Relaxed structures: TaCo3

In TaCo3, every Ta atom was replaced by Ti or Ir. Each began in the structure of TaCo3, and the atoms and the lattice relaxed within its symmetry.

TiCo3 (Pm-3m), spin-polarized, relaxed in AM05 (VASP):
{"group": "Pm-3m", "cell": {"a": 3.541}, "sites": [["Co", "3c", 0, 0.5, 0.5], ["Ti", "1a", 0, 0, 0]]}

IrCo3 (Pm-3m), spin-polarized, relaxed in PBEsol (Quantum ESPRESSO) (doubtful):
{"group": "Pm-3m", "cell": {"a": 3.573}, "sites": [["Co", "3c", 0, 0.5, 0.5], ["Ir", "1a", 0, 0, 0]]}

IrCo3 (Pm-3m), spin-polarized, relaxed in AM05 (VASP) (doubtful):
{"group": "Pm-3m", "cell": {"a": 3.547}, "sites": [["Co", "3c", 0, 0.5, 0.5], ["Ir", "1a", 0, 0, 0]]}

IrCo3 (Pm-3m), held on the lattice of TaCo3, spin-polarized, relaxed in PBEsol (Quantum ESPRESSO):
{"group": "Pm-3m", "cell": {"a": 3.586}, "sites": [["Co", "3c", 0, 0.5, 0.5], ["Ir", "1a", 0, 0, 0]]}

IrCo3 (Pm-3m), held on the lattice of TaCo3, spin-polarized, relaxed in AM05 (VASP):
{"group": "Pm-3m", "cell": {"a": 3.582}, "sites": [["Co", "3c", 0, 0.5, 0.5], ["Ir", "1a", 0, 0, 0]]}

IrCo3 (Pm-3m), held on the lattice of TaCo3, spin-polarized, relaxed in r2SCAN (VASP) (doubtful):
{"group": "Pm-3m", "cell": {"a": 3.602}, "sites": [["Co", "3c", 0, 0.5, 0.5], ["Ir", "1a", 0, 0, 0]]}
